Relaxed structures: Li2CuAsS4

In Li2CuAsS4, one S atom in 20 was replaced by O, Cl or Sb. All runs used one cell of 40 atoms, in which the atoms and the lattice relaxed.

Li2CuAsS4 (I-42m), relaxed in r2SCANh:
{"group": "I-42m", "cell": {"a": 5.269, "c": 11.054}, "sites": [["As", "2b", 0, 0, 0.5], ["Cu", "2a", 0, 0, 0], ["Li", "4d", 0, 0.5, 0.25], ["S", "8i", 0.2385, 0.2385, 0.6155]]}

Cl substituting for S in Li2CuAsS4 (I-42m), 1 in 20, spin-polarized, relaxed in HSE06:
40
Lattice="-2.6327 -7.9362 5.5091 2.557 8.0123 5.5808 -7.9847 2.6994 -5.4737" pbc="T T T"
Cu -7.972 2.692 -5.449
Li -7.862 -0.063 -2.794
Li -5.283 2.596 -2.813
Cl -6.42 1.128 -1.519
S -9.25 -1.231 -1.181
S -4.001 3.912 -1.238
As -8.003 -2.539 0.049
As -2.716 2.683 0.039
Cu -5.151 -0.141 0.14
Cu -5.398 5.323 0.063
S -9.23 -3.821 1.335
S -1.355 -1.422 1.312
S -6.741 -1.301 1.343
S -3.976 1.444 1.336
S -1.465 3.944 1.314
S -3.949 6.716 1.274
S -6.841 4.088 1.433
Li -5.35 -2.622 2.785
Li -2.654 0.046 2.775
Li -8.05 0.121 2.811
Li -0.056 2.681 2.792
Li -5.396 2.757 2.807
Li -2.702 5.369 2.806
S -4.115 -1.173 4.237
S -4.077 -6.51 4.287
S -6.648 1.369 4.304
S -1.414 1.424 4.322
S 1.205 4.075 4.298
S -4.209 4.239 4.31
S -1.288 6.56 4.331
As -5.367 0.082 5.524
Cu -2.719 -2.54 5.573
As -0.169 0.17 5.626
Cu -2.802 2.855 5.567
As -0.031 5.324 5.598
S -4.095 1.336 6.783
S -1.398 -1.134 6.903
S -1.338 4.125 6.884
Li -2.787 0.126 8.383
Li -0.096 2.782 8.429

Cl substituting for S in Li2CuAsS4 (I-42m), 1 in 20, spin-polarized, relaxed in PBEsol:
40
Lattice="-2.5827 -7.8119 5.5348 2.5224 7.8718 5.592 -7.8592 2.6613 -5.5058" pbc="T T T"
Cu -7.851 2.652 -5.481
Li -7.74 -0.082 -2.804
Li -5.219 2.567 -2.818
Cl -6.218 1.001 -1.533
S -3.974 3.875 -1.249
As -2.663 2.629 0.036
Cu -5.301 5.222 0.042
As -7.885 -2.488 0.055
Cu -5.055 -0.155 0.171
S -9.132 -3.797 1.342
S -1.279 -1.369 1.331
S -3.939 1.377 1.35
S -1.395 3.925 1.299
S -3.914 6.56 1.256
S -6.599 -1.243 1.364
S -6.699 4.045 1.388
Li -5.26 -2.589 2.796
Li -2.589 0.052 2.787
Li -7.94 0.152 2.792
Li -0.072 2.644 2.804
Li -5.312 2.727 2.787
Li -2.642 5.287 2.806
S -4.003 -1.19 4.243
S -3.958 -6.47 4.307
S -1.292 -3.821 4.32
S -6.581 1.399 4.307
S -1.45 1.466 4.331
S 1.252 3.953 4.3
S -4.102 4.139 4.31
S -1.278 6.459 4.365
As -5.28 0.087 5.531
Cu -2.67 -2.487 5.584
As -0.138 0.136 5.553
Cu -2.764 2.824 5.593
As 0 5.208 5.62
S -3.989 1.358 6.804
S -1.412 -1.129 6.898
S -1.337 3.996 6.913
Li -2.748 0.114 8.407
Li -0.072 2.7 8.454

Cl substituting for S in Li2CuAsS4 (I-42m), 1 in 20, spin-polarized, relaxed in r2SCAN:
40
Lattice="-2.6033 -7.8813 5.5429 2.5369 7.9473 5.6055 -7.9332 2.6905 -5.5113" pbc="T T T"
Cu -7.925 2.683 -5.486
Li -7.811 -0.073 -2.812
Li -5.262 2.589 -2.826
Cl -6.27 1.008 -1.564
S -9.217 -1.184 -1.178
S -4.001 3.901 -1.242
As -2.696 2.659 0.037
As -7.954 -2.506 0.054
Cu -5.363 5.274 0.053
Cu -5.101 -0.154 0.177
S -9.195 -3.81 1.34
S -1.31 -1.392 1.326
S -3.966 1.409 1.345
S -1.434 3.945 1.305
S -3.946 6.644 1.253
S -6.673 -1.264 1.357
S -6.78 4.079 1.404
Li -5.31 -2.602 2.806
Li -8.007 0.15 2.806
Li -2.621 0.057 2.797
Li -0.073 2.666 2.81
Li -5.367 2.752 2.798
Li -2.678 5.346 2.813
S -4.014 -6.498 4.317
S -4.058 -1.182 4.263
S -6.627 1.397 4.323
S 1.233 4.012 4.32
S -4.166 4.202 4.325
S -1.452 1.468 4.357
S -1.283 6.515 4.378
As -5.331 0.092 5.543
Cu -2.689 -2.51 5.608
As -0.153 0.151 5.586
Cu -2.794 2.855 5.603
As -0.012 5.268 5.631
S -4.045 1.359 6.808
S -1.409 -1.129 6.919
S -1.344 4.064 6.924
Li -2.773 0.121 8.42
Li -0.083 2.738 8.467

Cl substituting for S in Li2CuAsS4 (I-42m), 1 in 20, spin-polarized, relaxed in r2SCANh:
40
Lattice="-2.6127 -7.8806 5.5228 2.5395 7.9529 5.591 -7.9289 2.6818 -5.4877" pbc="T T T"
Cu -7.919 2.675 -5.465
Li -7.81 -0.072 -2.799
Li -5.251 2.582 -2.817
Cl -6.326 1.067 -1.535
S -9.203 -1.205 -1.176
S -3.986 3.893 -1.237
As -2.695 2.661 0.039
As -7.952 -2.516 0.053
Cu -5.357 5.28 0.057
Cu -5.112 -0.144 0.162
S -9.182 -3.806 1.334
S -1.327 -1.402 1.315
S -6.685 -1.279 1.348
S -3.957 1.421 1.338
S -1.442 3.929 1.308
S -3.932 6.655 1.265
S -6.78 4.067 1.416
Li -5.312 -2.605 2.794
Li -2.628 0.046 2.784
Li -7.999 0.13 2.812
Li -5.359 2.741 2.805
Li -0.06 2.662 2.8
Li -2.678 5.337 2.81
S -4.034 -6.482 4.302
S -4.075 -1.174 4.251
S -6.615 1.378 4.315
S -1.427 1.439 4.339
S 1.215 4.03 4.309
S -4.172 4.205 4.319
S -1.284 6.518 4.356
As -5.332 0.086 5.534
Cu -2.699 -2.52 5.586
As -0.165 0.165 5.613
Cu -2.789 2.845 5.584
As -0.022 5.28 5.611
S -4.056 1.342 6.792
S -1.402 -1.132 6.904
S -1.335 4.08 6.898
Li -2.772 0.123 8.399
Li -0.089 2.75 8.444

Sb substituting for S in Li2CuAsS4 (I-42m), 1 in 20, spin-polarized, relaxed in HSE06:
40
Lattice="-2.6019 -7.9637 5.5705 2.589 7.9762 5.5823 -8.023 2.7314 -5.5644" pbc="T T T"
Li -8.176 -0.228 -3.153
Sb -6.593 1.357 -1.53
S -9.226 -1.186 -1.243
S -4.016 3.898 -1.215
As -7.991 -2.517 -0.009
As -2.699 2.661 0.044
Cu -5.26 -0.024 0.103
Cu -5.436 5.342 0.059
S -9.263 -3.781 1.242
S -3.914 6.683 1.249
S -1.39 -1.405 1.262
S -1.435 3.929 1.298
S -6.733 -1.355 1.359
S -3.904 1.411 1.378
S -6.833 4.044 1.408
Li -7.686 -4.996 2.403
Li -5.332 -2.641 2.836
Li -2.584 0.014 2.835
Li -8.047 0.086 2.791
Li -0.052 2.636 2.825
Li -5.375 2.73 2.785
Li -2.686 5.325 2.812
S -4.047 -6.533 4.312
S -4.072 -1.215 4.276
S -6.608 1.311 4.302
S 1.218 4.035 4.321
S -4.161 4.167 4.318
S -1.337 6.563 4.346
S -1.339 1.346 4.379
As -5.333 0.044 5.542
Cu -2.675 -2.565 5.628
As -0.054 0.062 5.635
Cu -8.032 2.735 5.569
Cu -2.733 2.762 5.6
As -0.06 5.303 5.577
S -4.059 1.256 6.84
S -1.316 4.096 6.911
S -1.314 -1.191 6.951
Li -2.722 0.026 8.427
Li -0.052 2.733 8.441

Sb substituting for S in Li2CuAsS4 (I-42m), 1 in 20, spin-polarized, relaxed in PBEsol:
40
Lattice="-2.5492 -7.8049 5.5714 2.5375 7.8469 5.6257 -7.8798 2.6729 -5.5799" pbc="T T T"
Sb -6.433 1.36 -1.624
S -4.017 3.864 -1.186
As -7.875 -2.463 -0.026
Cu -5.18 -0.004 0.085
As -2.644 2.606 0.059
Cu -5.335 5.253 0.086
S -9.122 -3.775 1.26
S -6.586 -1.264 1.333
S -1.312 -1.35 1.277
S -1.361 3.885 1.328
S -3.868 6.505 1.288
S -3.89 1.333 1.381
S -6.689 4.007 1.425
Li -7.409 -4.806 2.355
Li -5.514 7.565 2.461
Li -5.254 -2.562 2.844
Li -2.527 0.009 2.842
Li -7.9 0.094 2.805
Li -5.271 2.691 2.801
Li -0.031 2.574 2.851
Li -2.619 5.221 2.856
S -3.911 -6.444 4.318
S -1.244 -3.756 4.326
S -3.967 -1.221 4.299
S -6.543 1.357 4.325
S -1.375 1.384 4.402
S 1.246 3.92 4.353
S -4.06 4.063 4.357
S -1.364 6.515 4.381
Cu -2.638 -2.506 5.642
As -5.249 0.061 5.567
As -0.05 0.074 5.629
Cu -7.889 2.705 5.599
As -0.061 5.225 5.608
Cu -2.71 2.734 5.657
S -3.943 1.261 6.889
S -1.32 -1.197 6.96
S -1.354 4.013 6.961
Li -2.643 0.037 8.468
Li -0.056 2.722 8.477

Sb substituting for S in Li2CuAsS4 (I-42m), 1 in 20, spin-polarized, relaxed in r2SCAN:
40
Lattice="-2.5822 -7.8964 5.6042 2.5707 7.9132 5.6231 -7.9599 2.7052 -5.6014" pbc="T T T"
Li -8.13 -0.241 -3.158
Sb -6.528 1.335 -1.552
S -9.197 -1.15 -1.245
S -4.007 3.896 -1.211
As -7.938 -2.501 -0.014
As -2.672 2.636 0.048
Cu -5.224 -0.022 0.104
Cu -5.38 5.299 0.057
S -9.21 -3.787 1.246
S -1.352 -1.373 1.262
S -1.398 3.914 1.312
S -3.905 6.604 1.262
S -6.661 -1.318 1.354
S -3.901 1.37 1.379
S -6.754 4.03 1.407
Li -7.599 -4.93 2.429
Li -7.981 0.084 2.811
Li -0.039 2.608 2.843
Li -5.328 2.708 2.806
Li -2.66 5.284 2.837
Li -5.287 -2.611 2.852
Li -2.564 0.004 2.85
S -3.986 -6.505 4.343
S -4.018 -1.228 4.321
S -6.583 1.331 4.335
S -1.353 1.359 4.408
S 1.247 3.968 4.352
S -4.102 4.108 4.355
S -1.346 6.538 4.387
As -5.296 0.05 5.583
Cu -7.97 2.714 5.597
Cu -2.714 2.744 5.641
As -0.051 5.258 5.608
Cu -2.66 -2.548 5.664
As -0.056 0.065 5.668
S -4.001 1.274 6.881
S -1.326 -1.204 6.988
S -1.33 4.044 6.951
Li -2.699 0.031 8.482
Li -0.054 2.713 8.493

Sb substituting for S in Li2CuAsS4 (I-42m), 1 in 20, spin-polarized, relaxed in r2SCANh:
40
Lattice="-2.5851 -7.9043 5.5857 2.5725 7.9192 5.6012 -7.9653 2.7082 -5.5809" pbc="T T T"
Li -8.124 -0.233 -3.148
Sb -6.543 1.34 -1.529
S -9.184 -1.166 -1.239
S -3.997 3.884 -1.21
As -7.94 -2.503 -0.01
As -2.677 2.639 0.046
Cu -5.226 -0.024 0.106
Cu -5.387 5.302 0.056
S -9.211 -3.774 1.239
S -1.365 -1.384 1.256
S -1.411 3.909 1.302
S -3.896 6.622 1.251
S -6.675 -1.336 1.356
S -3.888 1.384 1.377
S -6.769 4.025 1.405
Li -7.625 -4.951 2.423
Li -5.291 -2.62 2.844
Li -2.563 0.007 2.841
Li -7.988 0.083 2.8
Li -0.045 2.614 2.832
Li -5.332 2.709 2.794
Li -2.663 5.288 2.822
S -4.007 -6.499 4.327
S -4.031 -1.218 4.298
S -6.574 1.316 4.318
S 1.229 3.989 4.338
S -4.119 4.125 4.337
S -1.343 1.35 4.394
S -1.335 6.527 4.369
Cu -2.66 -2.549 5.645
As -5.297 0.047 5.56
Cu -7.976 2.714 5.576
Cu -2.716 2.747 5.616
As -0.053 5.262 5.592
As -0.058 0.066 5.653
S -4.017 1.264 6.853
S -1.318 4.055 6.926
S -1.319 -1.193 6.966
Li -2.706 0.03 8.451
Li -0.052 2.714 8.466
